Relaxed structures: Ba3Nb2O8

In Ba3Nb2O8, one Nb atom in 4 was replaced by Ge or Sn. All runs used one cell of 26 atoms, in which the atoms and the lattice relaxed.

Ge substituting for Nb in Ba3Nb2O8 (R-3m), 1 in 4, spin-polarized, relaxed in r2SCAN:
26
Lattice="3.011 -5.2152 0 3.011 5.2152 0 0 3.4768 14.1998" pbc="T T T"
Ba 3.011 5.215 0.063
O 3.011 1.738 0.264
Ge 3.011 -1.738 1.614
O 3.011 -3.415 2.138
O 1.559 -0.9 2.138
O 4.463 -0.9 2.138
Ba 3.011 1.738 2.795
Ba 3.011 5.215 4.211
O 3.011 0.008 4.927
O 1.512 2.604 4.927
O 4.51 2.604 4.927
Nb 3.011 -1.738 5.536
O 3.011 5.215 6.792
Ba 3.011 1.738 7.082
O 3.011 -1.738 7.375
Nb 3.011 5.215 8.633
O 1.507 0.87 9.265
O 4.515 0.87 9.265
O 3.011 3.476 9.265
Ba 3.011 -1.738 9.946
Ba 3.011 1.738 11.389
O 1.495 4.34 12.04
O 4.527 4.34 12.04
O 3.011 6.966 12.04
Nb 3.011 5.215 12.643
O 3.011 1.738 14.043

Ge substituting for Nb in Ba3Nb2O8 (R-3m), 1 in 4, spin-polarized, relaxed in PBEsol:
26
Lattice="2.9851 -5.1703 0 2.9851 5.1703 0 0 3.4469 14.0752" pbc="T T T"
Ba 2.985 5.17 0.063
O 2.985 1.723 0.274
Ge 2.985 -1.723 1.591
O 2.985 -3.407 2.128
O 1.527 -0.882 2.128
O 4.443 -0.882 2.128
Ba 2.985 1.723 2.778
Ba 2.985 5.17 4.167
O 2.985 0.022 4.884
O 1.512 2.574 4.884
O 4.458 2.574 4.884
Nb 2.985 -1.723 5.487
O 2.985 5.17 6.718
Ba 2.985 1.723 7.023
O 2.985 -1.723 7.324
Nb 2.985 5.17 8.558
O 1.505 0.869 9.187
O 4.465 0.869 9.187
O 2.985 3.432 9.187
Ba 2.985 -1.723 9.864
Ba 2.985 1.723 11.293
O 1.47 4.296 11.928
O 4.5 4.296 11.928
O 2.985 6.92 11.928
Nb 2.985 5.17 12.529
O 2.985 1.723 13.891

Sn substituting for Nb in Ba3Nb2O8 (R-3m), 1 in 4, spin-polarized, relaxed in r2SCAN:
26
Lattice="3.0167 -5.2252 0 3.0167 5.2252 0 0 3.4834 14.404" pbc="T T T"
O 3.017 1.742 0.283
Sn 3.017 -1.742 1.498
O 3.017 -3.557 2.24
O 1.445 -0.834 2.24
O 4.589 -0.834 2.24
Ba 3.017 1.742 2.902
Ba 3.017 5.225 4.364
O 3.017 0.003 5.037
O 1.511 2.611 5.037
O 4.523 2.611 5.037
Nb 3.017 -1.742 5.655
O 3.017 5.225 6.931
Ba 3.017 1.742 7.208
O 3.017 -1.742 7.497
Nb 3.017 5.225 8.767
O 1.51 0.872 9.387
O 4.524 0.872 9.387
O 3.017 3.482 9.387
Ba 3.017 -1.742 10.08
Ba 3.017 1.742 11.491
O 1.511 4.356 12.204
O 4.522 4.356 12.204
O 3.017 6.963 12.204
Nb 3.017 5.225 12.841
O 3.017 1.742 13.984
Ba 3.017 -1.742 14.345

Sn substituting for Nb in Ba3Nb2O8 (R-3m), 1 in 4, spin-polarized, relaxed in PBEsol:
26
Lattice="2.9973 -5.1914 0 2.9973 5.1914 0 0 3.4609 14.2423" pbc="T T T"
O 2.997 1.73 0.293
Sn 2.997 -1.73 1.51
O 2.997 -3.56 2.214
O 1.413 -0.816 2.214
O 4.582 -0.816 2.214
Ba 2.997 1.73 2.874
Ba 2.997 5.191 4.296
O 2.997 0.015 4.977
O 1.511 2.588 4.977
O 4.483 2.588 4.977
Nb 2.997 -1.73 5.59
O 2.997 5.191 6.834
Ba 2.997 1.73 7.123
O 2.997 -1.73 7.428
Nb 2.997 5.191 8.667
O 1.51 0.872 9.282
O 4.484 0.872 9.282
O 2.997 3.448 9.282
Ba 2.997 -1.73 9.977
Ba 2.997 1.73 11.359
O 1.492 4.322 12.06
O 4.502 4.322 12.06
O 2.997 6.929 12.06
Nb 2.997 5.191 12.692
O 2.997 1.73 13.819
Ba 2.997 -1.73 14.21
